Relaxed structures: Cd3SSe2

In Cd3SSe2, one Cd atom in 18 (site 3 of 6) was replaced by Ga or In. All runs used one cell of 36 atoms, in which the atoms and the lattice relaxed.

Ga substituting for Cd (site 3 of 6) in Cd3SSe2 (P3m1), 1 in 18, relaxed in r2SCAN (VASP):
{"group": "P31m", "cell": {"a": 7.42, "c": 20.9}, "sites": [["Cd", "1a", 0, 0, 0.8377], ["Cd", "2b", "1/3", "2/3", 0.3244], ["Cd", "2b", "1/3", "2/3", 0.8378], ["Cd", "3c", 0, 0.3283, 0.4952], ["Cd", "3c", 0, 0.3353, 0.0094], ["Cd", "3c", 0, 0.6655, 0.1678], ["Cd", "3c", 0, 0.6662, 0.6665], ["Ga", "1a", 0, 0, 0.3235], ["S", "1a", 0, 0, 0.212], ["S", "2b", "1/3", "2/3", 0.2035], ["S", "3c", 0, 0.6691, 0.0465], ["Se", "1a", 0, 0, 0.7101], ["Se", "2b", "1/3", "2/3", 0.7104], ["Se", "3c", 0, 0.3125, 0.3654], ["Se", "3c", 0, 0.3334, 0.8823], ["Se", "3c", 0, 0.6628, 0.5382]]}

Ga substituting for Cd (site 3 of 6) in Cd3SSe2 (P3m1), 1 in 18, relaxed in PBEsol (Quantum ESPRESSO):
{"group": "P31m", "cell": {"a": 7.346, "c": 20.692}, "sites": [["Cd", "1a", 0, 0, 0.8378], ["Cd", "2b", "1/3", "2/3", 0.3237], ["Cd", "2b", "1/3", "2/3", 0.8379], ["Cd", "3c", 0, 0.3277, 0.4953], ["Cd", "3c", 0, 0.3353, 0.0097], ["Cd", "3c", 0, 0.6659, 0.1679], ["Cd", "3c", 0, 0.6662, 0.6666], ["Ga", "1a", 0, 0, 0.3234], ["S", "1a", 0, 0, 0.2112], ["S", "2b", "1/3", "2/3", 0.203], ["S", "3c", 0, 0.6691, 0.0465], ["Se", "1a", 0, 0, 0.7102], ["Se", "2b", "1/3", "2/3", 0.7106], ["Se", "3c", 0, 0.3141, 0.3655], ["Se", "3c", 0, 0.3334, 0.8825], ["Se", "3c", 0, 0.6623, 0.5384]]}

In substituting for Cd (site 3 of 6) in Cd3SSe2 (P3m1), 1 in 18, spin-polarized, relaxed in r2SCAN (VASP):
{"group": "P31m", "cell": {"a": 7.44, "c": 21.041}, "sites": [["Cd", "1a", 0, 0, 0.838], ["Cd", "2b", "1/3", "2/3", 0.3229], ["Cd", "2b", "1/3", "2/3", 0.8378], ["Cd", "3c", 0, 0.3334, 0.4981], ["Cd", "3c", 0, 0.3337, 0.0079], ["Cd", "3c", 0, 0.6637, 0.1647], ["Cd", "3c", 0, 0.6668, 0.668], ["In", "1a", 0, 0, 0.3243], ["S", "1a", 0, 0, 0.2031], ["S", "2b", "1/3", "2/3", 0.2025], ["S", "3c", 0, 0.6671, 0.0442], ["Se", "1a", 0, 0, 0.7113], ["Se", "2b", "1/3", "2/3", 0.7111], ["Se", "3c", 0, 0.3334, 0.8815], ["Se", "3c", 0, 0.3339, 0.3698], ["Se", "3c", 0, 0.6668, 0.5408]]}

In substituting for Cd (site 3 of 6) in Cd3SSe2 (P3m1), 1 in 18, spin-polarized, relaxed in PBEsol (Quantum ESPRESSO):
{"group": "P31m", "cell": {"a": 7.369, "c": 20.803}, "sites": [["Cd", "1a", 0, 0, 0.8379], ["Cd", "2b", "1/3", "2/3", 0.3219], ["Cd", "2b", "1/3", "2/3", 0.8378], ["Cd", "3c", 0, 0.3321, 0.4982], ["Cd", "3c", 0, 0.3341, 0.0084], ["Cd", "3c", 0, 0.6639, 0.1653], ["Cd", "3c", 0, 0.6666, 0.668], ["In", "1a", 0, 0, 0.3244], ["S", "1a", 0, 0, 0.2037], ["S", "2b", "1/3", "2/3", 0.2019], ["S", "3c", 0, 0.6676, 0.0444], ["Se", "1a", 0, 0, 0.7111], ["Se", "2b", "1/3", "2/3", 0.7111], ["Se", "3c", 0, 0.3334, 0.8817], ["Se", "3c", 0, 0.3335, 0.3693], ["Se", "3c", 0, 0.6657, 0.5405]]}
